Monoclinic Li2Ti7V2O19 from first principles

The starting structure is that of Na2Ti9O19 (C2/m), with the Ti on one of its sites replaced by V, and Na replaced by Li.

VASP relaxed the atoms and the lattice in PBE+U, with PBE PAW potentials (Li_sv, O, Ti_pv, V_pv), a 520 eV cutoff, Gaussian smearing of 0.05 eV, U = 3.25 eV on V d and 6×6×2 k-points along the computed cell's own vectors. r2SCAN was run once at that geometry, with no U, from the same starting spins. The spins are collinear and spin–orbit coupling is left out, so no moment has an orbital part. An atom's moment is the part within a sphere round it, so the atoms' moments needn't add up to the cell's. In a test, such moments on V to Ni lay typically 0.2 to 0.4 μB from measured ordered moments. In a test, a search of spin orders like the one below ended with antiparallel spins for three in four known antiferromagnets, and with parallel ones for seven in eight ferromagnets.

Computing times, on virtual CPUs of a shared server
Method | k-points | Work | Runs | Total CPU time
PBE+U (VASP) | 6×6×2 | 1 cell of 30 atoms, relaxed | 3 | 4.3 h
r2SCAN (VASP) | 6×6×2 | 1 cell of 30 atoms, fixed geometry | 1 | 3.4 h
A total includes any relaxation, mostly from another method's geometry, and further runs for band edges, spin states, other properties or references, whose cells and meshes can differ.

The atoms moved far, or the cell changed much in shape, as it relaxed. So its bonds may not be those of the starting structure. The PBE+U formation energy is against the pure elements, each relaxed by the same method but with no U on V. It includes the fitted corrections of Wang et al. (2021) that the Materials Project uses: −0.687 eV for each O and −1.700 eV for each V. In a test on known compounds, such values lay typically 0.05 eV per atom from measured enthalpies, and over 0.18 in one case of ten. It doesn't show whether the crystal is stable against other compounds.

The crystal is monoclinic, C2/m (No. 12), with a = 12.278 Å, b = 3.814 Å, c = 15.729 Å, β = 104.4°. These and the sites are of the conventional cell, and the computed one has 30 atoms.

Element | Site | Position | Spin moment in PBE+U (μB) | Spin moment in r2SCAN (μB)
Li | 4i | 0.3764, 0, 0.5687 | 0.00 | 0.00
O | 4i | 0.2447, 0, 0.2684 | 0.00 | 0.01
O | 4i | 0.1355, 0, 0.0027 | 0.00 | 0.00
O | 4i | 0.0725, 0, 0.7429 | −0.01 | 0.00
O | 4i | 0.3551, 0, 0.1203 | 0.00 | 0.00
O | 4i | 0.0921, 0, 0.4131 | 0.00 | 0.00
O | 4i | 0.6245, 0, 0.3012 | 0.00 | 0.00
O | 4i | 0.1472, 0, 0.5950 | −0.08 | −0.09
O | 4i | 0.7282, 0, 0.1466 | 0.00 | 0.00
O | 2d | 0, 1/2, 1/2 | −0.01 | −0.01
O | 4i | 0.0495, 0, 0.1522 | 0.00 | 0.00
Ti | 4i | 0.1910, 0, 0.1184 | 0.00 | 0.00
Ti | 4i | 0.0824, 0, 0.2914 | 0.03 | 0.05
Ti | 4i | 0.1074, 0, 0.8797 | 0.00 | 0.00
Ti | 2c | 0, 0, 1/2 | 0.00 | 0.01
V | 4i | 0.2140, 0, 0.7049 | 1.03 | 1.00

Net spin moment of the 30-atom cell: PBE+U gives 2.00 μB, r2SCAN gives 2.00 μB
Formation energy: PBE+U gives −3.186 eV/atom
Volume: PBE+U gives 11.89 Å³ per atom

In PBE+U the state given has parallel spins, and a gap at the computed k-points. Its spins started with sizes of 0.6 μB on Ti and 3 μB on V. The crystal was first relaxed from a start with parallel spins, and one other pattern of signs was then tried at that geometry. The first state is the one given. The other had antiparallel spins that cancel, and lay within 1 meV per atom of V of it, above or below. So small a difference leaves the true order open. The relaxation kept the symmetry of the atoms and their starting spins. Any distortions of under 0.02 Å were then averaged out.